Relaxed structures: LiTaO3

In LiTaO3, one Li atom in 8 was replaced by B or Sc. All runs used one cell of 40 atoms, in which the atoms and the lattice relaxed.

LiTaO3 (R3c), relaxed in vdW-DF3-opt2 (Quantum ESPRESSO):
{"group": "R3c", "cell": {"a": 5.149, "c": 13.834}, "sites": [["Li", "6a", 0, 0, 0.4984], ["O", "18b", 0.0106, 0.3782, 0.0445], ["Ta", "6a", 0, 0, 0.2811]]}

B substituting for Li in LiTaO3 (R3c), 1 in 8, relaxed in r2SCAN (our DFT code):
{"group": "R3", "cell": {"a": 10.155, "c": 13.975}, "sites": [["B", "3a", 0, 0, 0.0407], ["Li", "3a", 0, 0, 0.4984], ["Li", "9b", 0.0006, 0.5002, 0.0031], ["Li", "9b", 0.0029, 0.4978, 0.5011], ["O", "9b", 0.0166, 0.6711, 0.208], ["O", "9b", 0.0209, 0.1706, 0.2123], ["O", "9b", 0.026, 0.3555, 0.7074], ["O", "9b", 0.0262, 0.8476, 0.705], ["O", "9b", 0.1389, 0.1379, 0.0411], ["O", "9b", 0.1449, 0.4765, 0.2074], ["O", "9b", 0.1659, 0.0202, 0.8656], ["O", "9b", 0.1678, 0.1478, 0.3778], ["Ta", "3a", 0, 0, 0.2894], ["Ta", "3a", 0, 0, 0.7796], ["Ta", "9b", 0.0009, 0.4964, 0.7888], ["Ta", "9b", 0.1677, 0.3386, 0.6141]]}

B substituting for Li in LiTaO3 (R3c), 1 in 8, relaxed in PBEsol (our DFT code):
{"group": "R3", "cell": {"a": 10.162, "c": 13.941}, "sites": [["B", "3a", 0, 0, 0.0408], ["Li", "3a", 0, 0, 0.4991], ["Li", "9b", 0.0007, 0.4996, 0.0036], ["Li", "9b", 0.0028, 0.4971, 0.5012], ["O", "9b", 0.0167, 0.6709, 0.2076], ["O", "9b", 0.0215, 0.1706, 0.2123], ["O", "9b", 0.0264, 0.8481, 0.7045], ["O", "9b", 0.0269, 0.3565, 0.7072], ["O", "9b", 0.1391, 0.1383, 0.0411], ["O", "9b", 0.1438, 0.4755, 0.2072], ["O", "9b", 0.166, 0.021, 0.8652], ["O", "9b", 0.1678, 0.1473, 0.3777], ["Ta", "3a", 0, 0, 0.2898], ["Ta", "3a", 0, 0, 0.7796], ["Ta", "9b", 0.0012, 0.497, 0.7891], ["Ta", "9b", 0.1681, 0.3391, 0.6145]]}

B substituting for Li in LiTaO3 (R3c), 1 in 8, relaxed in vdW-DF3-opt2 (Quantum ESPRESSO):
{"group": "R3", "cell": {"a": 10.189, "c": 14.003}, "sites": [["B", "3a", 0, 0, 0.0405], ["Li", "3a", 0, 0, 0.4997], ["Li", "9b", 0.0006, 0.4994, 0.0037], ["Li", "9b", 0.0025, 0.497, 0.5013], ["O", "9b", 0.0153, 0.6709, 0.2076], ["O", "9b", 0.0203, 0.1707, 0.212], ["O", "9b", 0.0253, 0.8469, 0.7047], ["O", "9b", 0.0256, 0.3551, 0.7072], ["O", "9b", 0.1392, 0.1383, 0.041], ["O", "9b", 0.1461, 0.4774, 0.2074], ["O", "9b", 0.166, 0.0197, 0.8656], ["O", "9b", 0.1676, 0.1486, 0.3775], ["Ta", "3a", 0, 0, 0.2895], ["Ta", "3a", 0, 0, 0.7798], ["Ta", "9b", 0.0009, 0.497, 0.7889], ["Ta", "9b", 0.1681, 0.3386, 0.6145]]}

B substituting for Li in LiTaO3 (R3c), 1 in 8, relaxed in r2SCAN+rVV10 (our DFT code):
{"group": "R3", "cell": {"a": 10.121, "c": 13.938}, "sites": [["B", "3a", 0, 0, 0.0409], ["Li", "3a", 0, 0, 0.4978], ["Li", "9b", 0.0004, 0.4998, 0.002], ["Li", "9b", 0.0027, 0.4975, 0.5001], ["O", "9b", 0.0158, 0.6715, 0.2084], ["O", "9b", 0.02, 0.1708, 0.2122], ["O", "9b", 0.0252, 0.3546, 0.7076], ["O", "9b", 0.0254, 0.8466, 0.7056], ["O", "9b", 0.1393, 0.1382, 0.0414], ["O", "9b", 0.1462, 0.4777, 0.2077], ["O", "9b", 0.1657, 0.0191, 0.8662], ["O", "9b", 0.1673, 0.1489, 0.3779], ["Ta", "3a", 0, 0, 0.2891], ["Ta", "3a", 0, 0, 0.7799], ["Ta", "9b", 0.0005, 0.4964, 0.7886], ["Ta", "9b", 0.1679, 0.3385, 0.6142]]}

Sc substituting for Li in LiTaO3 (R3c), 1 in 8, spin-polarized, relaxed in r2SCAN (our DFT code):
{"group": "R3", "cell": {"a": 10.376, "c": 13.87}, "sites": [["Li", "3a", 0, 0, 0.4942], ["Li", "9b", 0.0058, 0.5023, 0.0023], ["Li", "9b", 0.1675, 0.8319, 0.8384], ["O", "9b", 0.0208, 0.852, 0.7089], ["O", "9b", 0.0257, 0.1707, 0.2077], ["O", "9b", 0.0257, 0.6706, 0.2085], ["O", "9b", 0.0264, 0.3541, 0.709], ["O", "9b", 0.1473, 0.6703, 0.709], ["O", "9b", 0.1474, 0.4776, 0.2078], ["O", "9b", 0.1603, 0.0213, 0.8801], ["O", "9b", 0.1633, 0.1405, 0.3746], ["Sc", "3a", 0, 0, 0.9922], ["Ta", "3a", 0, 0, 0.2829], ["Ta", "3a", 0, 0, 0.7823], ["Ta", "9b", 0.0085, 0.506, 0.2851], ["Ta", "9b", 0.1663, 0.3377, 0.119]]}

Sc substituting for Li in LiTaO3 (R3c), 1 in 8, spin-polarized, relaxed in PBEsol (our DFT code):
{"group": "R3", "cell": {"a": 10.374, "c": 13.85}, "sites": [["Li", "3a", 0, 0, 0.4944], ["Li", "9b", 0.006, 0.5022, 0.0022], ["Li", "9b", 0.1675, 0.8319, 0.8389], ["O", "9b", 0.0213, 0.8527, 0.7088], ["O", "9b", 0.0261, 0.1706, 0.2075], ["O", "9b", 0.0261, 0.6706, 0.2082], ["O", "9b", 0.0271, 0.3548, 0.7086], ["O", "9b", 0.1462, 0.4767, 0.2075], ["O", "9b", 0.1475, 0.6704, 0.7087], ["O", "9b", 0.1594, 0.0214, 0.8802], ["O", "9b", 0.1635, 0.1401, 0.3743], ["Sc", "3a", 0, 0, 0.9928], ["Ta", "3a", 0, 0, 0.2836], ["Ta", "3a", 0, 0, 0.7824], ["Ta", "9b", 0.0077, 0.5056, 0.2855], ["Ta", "9b", 0.1661, 0.3373, 0.1194]]}

Sc substituting for Li in LiTaO3 (R3c), 1 in 8, spin-polarized, relaxed in r2SCAN+rVV10 (our DFT code):
{"group": "R3", "cell": {"a": 10.336, "c": 13.833}, "sites": [["Li", "3a", 0, 0, 0.4943], ["Li", "9b", 0.0052, 0.5022, 0.0018], ["Li", "9b", 0.1675, 0.8319, 0.8368], ["O", "9b", 0.0198, 0.8504, 0.7096], ["O", "9b", 0.0245, 0.6705, 0.2088], ["O", "9b", 0.0249, 0.1711, 0.2079], ["O", "9b", 0.0251, 0.3528, 0.7095], ["O", "9b", 0.1476, 0.6709, 0.7096], ["O", "9b", 0.1501, 0.4791, 0.2085], ["O", "9b", 0.1619, 0.0205, 0.8799], ["O", "9b", 0.1629, 0.1417, 0.3747], ["Sc", "3a", 0, 0, 0.9907], ["Ta", "3a", 0, 0, 0.2827], ["Ta", "3a", 0, 0, 0.783], ["Ta", "9b", 0.0091, 0.5062, 0.285], ["Ta", "9b", 0.1666, 0.3378, 0.1187]]}
